Relaxed structures: CdHg4Se2Te3

Films of CdHg4Se2Te3 with (11-20) faces were cut to different thicknesses. Each has the bulk's composition, and bare surfaces. Indices refer to the conventional cell of the ordered crystal (R3m). The in-plane lattice was held at the bulk's, and all atoms relaxed.

CdHg4Se2Te3 (R3m), relaxed in PBEsol (VASP):
{"group": "R3m", "cell": {"a": 4.505, "c": 55.062}, "sites": [["Cd", "3a", 0, 0, 0.2015], ["Hg", "3a", 0, 0, 0.3957], ["Hg", "3a", 0, 0, 0.6042], ["Hg", "3a", 0, 0, 0.7989], ["Hg", "3a", 0, 0, 0.9996], ["Se", "3a", 0, 0, 0.0482], ["Se", "3a", 0, 0, 0.6524], ["Te", "3a", 0, 0, 0.2524], ["Te", "3a", 0, 0, 0.447], ["Te", "3a", 0, 0, 0.8499]]}

CdHg4Se2Te3 (R3m), relaxed in LDA (SIESTA):
{"group": "R3m", "cell": {"a": 4.472, "c": 54.389}, "sites": [["Cd", "3a", 0, 0, 0.2018], ["Hg", "3a", 0, 0, 0.3952], ["Hg", "3a", 0, 0, 0.6042], ["Hg", "3a", 0, 0, 0.7989], ["Hg", "3a", 0, 0, 0.9993], ["Se", "3a", 0, 0, 0.0482], ["Se", "3a", 0, 0, 0.6528], ["Te", "3a", 0, 0, 0.2528], ["Te", "3a", 0, 0, 0.4468], ["Te", "3a", 0, 0, 0.8501]]}

The (11-20) surface of CdHg4Se2Te3 (R3m), 4.5 Å film, relaxed in r2SCAN (VASP):
20
Lattice="18.6938 -0.0016 0 -1.1046 7.795 0 0 0 15.2523" pbc="T T F"
Te 4.491 1.648 6.124
Te 12.286 0.365 6.171
Te 7.809 4.944 6.163
Se 15.622 3.389 6.434
Se 0.147 6.348 6.395
Cd 6.933 2.504 7.222
Hg 10.294 5.716 7.223
Hg 14.772 1.017 7.255
Hg 18.013 4.032 7.335
Hg 2.528 7.055 7.305
Hg 18.565 0.134 7.917
Hg 3.081 3.157 7.947
Hg 10.847 1.819 8.03
Hg 14.22 4.915 7.997
Cd 6.381 6.402 8.031
Se 15.07 7.286 8.818
Se 0.699 2.45 8.857
Te 8.362 1.047 9.09
Te 11.734 4.262 9.081
Te 3.939 5.546 9.129

The (11-20) surface of CdHg4Se2Te3 (R3m), 4.5 Å film, relaxed in PBEsol (VASP):
20
Lattice="18.5372 0 0 -1.0946 7.725 0 0 0 15.2523" pbc="T T F"
Te 4.457 1.649 6.138
Te 12.182 0.357 6.183
Te 7.747 4.887 6.163
Se 15.488 3.36 6.429
Se 0.141 6.302 6.393
Cd 6.882 2.473 7.236
Hg 10.206 5.656 7.219
Hg 14.651 1.009 7.253
Hg 17.861 4.002 7.326
Hg 2.505 7 7.296
Hg 18.408 0.139 7.926
Hg 10.753 1.794 8.034
Hg 3.053 3.137 7.956
Hg 14.104 4.872 7.999
Cd 6.335 6.335 8.016
Se 14.94 7.223 8.823
Se 0.689 2.44 8.86
Te 8.294 1.024 9.089
Te 11.634 4.219 9.069
Te 3.91 5.511 9.114

The (11-20) surface of CdHg4Se2Te3 (R3m), 4.5 Å film, relaxed in LDA (SIESTA):
20
Lattice="18.3146 -0.0128 0 -1.0869 7.6701 0 0 0 15.2523" pbc="T T F"
Te 4.388 1.683 6.11
Te 12.041 0.329 6.194
Te 7.633 4.821 6.153
Se 15.325 3.29 6.409
Se 0.162 6.233 6.371
Hg 14.489 0.978 7.294
Cd 6.768 2.454 7.286
Hg 10.045 5.608 7.251
Hg 2.478 7.016 7.312
Hg 17.661 3.954 7.36
Hg 18.204 0.119 7.892
Hg 3.021 3.181 7.94
Hg 10.588 1.773 8.001
Hg 13.945 4.813 7.958
Cd 6.224 6.289 7.966
Se 14.782 7.125 8.844
Se 0.706 2.398 8.881
Te 8.176 0.986 9.1
Te 11.498 4.164 9.058
Te 3.845 5.518 9.143

The (11-20) surface of CdHg4Se2Te3 (R3m), 6.8 Å film, relaxed in r2SCAN (VASP):
30
Lattice="18.6938 -0.0016 0 -1.1046 7.795 0 0 0 17.5046" pbc="T T F"
Te 12.221 0.451 6.221
Te 4.267 1.942 6.191
Te 7.639 5.107 6.226
Se 15.553 3.464 6.446
Se -0.09 6.538 6.424
Cd 6.901 2.516 6.917
Hg 10.256 5.689 6.927
Hg 2.39 7.188 6.945
Hg 14.821 1.014 7.038
Hg 18.028 4.078 7.085
Te 8.407 1.056 8.752
Hg 11.353 1.339 8.752
Se 0.662 2.501 8.752
Hg 3.43 2.78 8.752
Te 11.773 4.203 8.752
Hg 14.639 4.479 8.752
Te 3.871 5.652 8.752
Cd 6.714 6.05 8.752
Se 15.026 7.252 8.752
Hg -0.956 7.564 8.752
Hg 18.028 4.078 10.42
Hg 14.821 1.014 10.466
Cd 6.901 2.516 10.588
Hg 10.256 5.689 10.578
Hg 2.39 7.188 10.56
Se 15.553 3.464 11.058
Se -0.09 6.538 11.081
Te 12.221 0.451 11.284
Te 4.267 1.942 11.314
Te 7.639 5.107 11.279

The (11-20) surface of CdHg4Se2Te3 (R3m), 6.8 Å film, relaxed in PBEsol (VASP):
30
Lattice="18.5372 0 0 -1.0946 7.725 0 0 0 17.5046" pbc="T T F"
Te 12.112 0.453 6.246
Te 4.235 1.93 6.215
Te 7.578 5.059 6.241
Se -0.085 6.481 6.438
Se 15.412 3.436 6.461
Cd 6.842 2.494 6.95
Hg 10.175 5.639 6.945
Hg 2.378 7.122 6.965
Hg 14.692 1.003 7.062
Hg 17.866 4.04 7.104
Te 8.341 1.024 8.752
Hg 11.221 1.34 8.752
Se 0.665 2.476 8.752
Hg 3.391 2.778 8.752
Te 11.677 4.159 8.752
Hg 14.51 4.458 8.752
Te 3.859 5.601 8.752
Cd 6.676 5.969 8.752
Se 14.914 7.184 8.752
Hg -0.932 7.504 8.752
Hg 14.692 1.003 10.442
Hg 17.866 4.04 10.4
Hg 2.378 7.122 10.54
Cd 6.842 2.494 10.555
Hg 10.175 5.639 10.56
Se 15.412 3.436 11.043
Se -0.085 6.481 11.066
Te 12.112 0.453 11.259
Te 4.235 1.93 11.289
Te 7.578 5.059 11.264

The (11-20) surface of CdHg4Se2Te3 (R3m), 6.8 Å film, relaxed in LDA (SIESTA):
30
Lattice="18.3146 -0.0128 0 -1.0869 7.6701 0 0 0 17.5046" pbc="T T F"
Te 11.964 0.419 6.241
Te 4.166 1.966 6.198
Te 7.436 5.033 6.255
Se -0.096 6.432 6.43
Se 15.231 3.398 6.472
Cd 6.741 2.487 7.009
Hg 10.011 5.585 7.016
Hg 2.334 7.137 7.02
Hg 14.507 0.992 7.134
Hg 17.662 4.003 7.184
Te 8.266 1.012 8.752
Hg 11.144 1.253 8.752
Se 0.698 2.41 8.752
Hg 3.405 2.737 8.752
Te 11.539 4.081 8.752
Hg 14.356 4.394 8.752
Te 3.79 5.567 8.752
Cd 6.582 5.934 8.752
Se 14.755 7.09 8.752
Hg -0.881 7.396 8.752
Hg 17.662 4.003 10.321
Hg 14.507 0.992 10.371
Cd 6.741 2.487 10.495
Hg 10.011 5.585 10.489
Hg 2.334 7.137 10.485
Se 15.231 3.398 11.032
Se -0.096 6.432 11.075
Te 7.436 5.033 11.249
Te 11.964 0.419 11.263
Te 4.166 1.966 11.307

The (11-20) surface of CdHg4Se2Te3 (R3m), 9.0 Å film, relaxed in r2SCAN (VASP):
40
Lattice="18.6938 -0.0016 0 -1.1046 7.795 0 0 0 19.7569" pbc="T T F"
Te 4.32 1.76 6.025
Te 12.314 0.4 6.114
Te 7.698 5.054 6.116
Se 0.03 6.396 6.409
Se 15.614 3.406 6.466
Cd 6.829 2.546 6.996
Hg 10.234 5.732 7.054
Hg 2.476 7.122 7.166
Hg 14.776 1.022 7.275
Hg 18.01 4.063 7.389
Hg 18.655 0.053 8.204
Hg 11.076 1.69 8.232
Hg 3.136 2.982 8.214
Hg 14.412 4.867 8.238
Cd 6.637 6.088 8.497
Te 8.339 1.076 8.817
Te 11.715 4.329 8.94
Se 0.624 2.499 8.994
Te 3.87 5.605 8.988
Se 15.03 7.347 8.957
Te 12.267 0.431 10.817
Te 4.423 1.708 10.768
Se 15.582 3.45 10.799
Se 0.072 6.396 10.763
Te 7.786 4.973 10.94
Cd 7.189 2.19 11.26
Hg 14.964 0.97 11.518
Hg 10.523 5.588 11.525
Hg 2.584 6.879 11.543
Hg 18.103 3.95 11.553
Hg 18.562 0.165 12.368
Hg 14.223 4.92 12.481
Hg 3.028 3.225 12.591
Hg 10.787 1.834 12.703
Cd 6.277 6.443 12.761
Se 0.582 2.498 13.348
Se 15.062 7.304 13.291
Te 8.25 1.156 13.641
Te 11.761 4.298 13.643
Te 3.767 5.657 13.732

The (11-20) surface of CdHg4Se2Te3 (R3m), 9.0 Å film, relaxed in PBEsol (VASP):
40
Lattice="18.5372 0 0 -1.0946 7.725 0 0 0 19.7569" pbc="T T F"
Te 4.268 1.794 6.081
Te 7.627 5.017 6.139
Te 12.204 0.414 6.154
Se 15.46 3.398 6.504
Se -0.012 6.375 6.453
Cd 6.775 2.53 7.023
Hg 10.153 5.688 7.048
Hg 2.417 7.085 7.152
Hg 14.663 1.017 7.278
Hg 17.846 4.032 7.387
Hg 0.002 0.018 8.376
Hg 11.01 1.582 8.359
Hg 3.176 2.929 8.353
Hg 14.317 4.745 8.412
Cd 6.595 6.038 8.513
Te 8.261 1.066 8.836
Te 11.593 4.266 8.929
Se 0.621 2.514 9.017
Te 3.84 5.597 8.964
Se 14.887 7.282 8.981
Se 0.074 6.376 10.74
Te 12.141 0.404 10.828
Te 4.388 1.735 10.793
Se 15.434 3.42 10.776
Te 7.714 4.929 10.921
Cd 7.142 2.176 11.244
Hg 14.864 0.883 11.345
Hg -0.545 3.88 11.381
Hg 10.463 5.444 11.398
Hg 2.628 6.792 11.404
Hg 18.393 0.169 12.369
Hg 14.116 4.879 12.479
Hg 2.965 3.223 12.605
Hg 10.701 1.826 12.709
Cd 6.228 6.393 12.734
Se 0.536 2.512 13.304
Se 14.913 7.261 13.253
Te 8.174 1.155 13.618
Te 11.656 4.277 13.603
Te 3.72 5.656 13.676

The (11-20) surface of CdHg4Se2Te3 (R3m), 9.0 Å film, relaxed in LDA (SIESTA):
40
Lattice="18.3146 -0.0128 0 -1.0869 7.6701 0 0 0 19.7569" pbc="T T F"
Te 4.207 1.85 6.084
Te 7.482 4.977 6.137
Te 12.081 0.405 6.195
Se 15.29 3.335 6.535
Se -0.077 6.356 6.477
Cd 6.66 2.541 7.142
Hg 9.955 5.684 7.101
Hg 2.298 7.143 7.19
Hg 14.486 1.016 7.423
Hg 17.611 4.036 7.507
Hg 10.916 1.465 8.445
Hg 3.256 2.884 8.447
Hg 14.164 4.595 8.506
Cd 6.513 6.025 8.488
Hg -1.031 7.622 8.539
Te 8.163 1.066 8.897
Te 11.429 4.191 8.894
Te 3.782 5.597 8.91
Se 0.674 2.481 9.036
Se 14.718 7.146 9.043
Se 15.262 3.311 10.714
Se 0.13 6.316 10.72
Te 4.325 1.762 10.847
Te 11.972 0.356 10.863
Te 7.62 4.901 10.86
Hg -0.487 3.787 11.218
Hg 14.707 0.76 11.251
Cd 7.056 2.19 11.269
Hg 10.372 5.3 11.312
Hg 2.712 6.719 11.31
Hg 18.154 0.201 12.25
Hg 13.942 4.851 12.334
Hg 2.841 3.308 12.567
Cd 6.117 6.376 12.614
Hg 10.499 1.849 12.656
Se 14.747 7.17 13.222
Se 0.466 2.521 13.28
Te 8.026 1.141 13.62
Te 11.538 4.24 13.562
Te 3.664 5.685 13.673
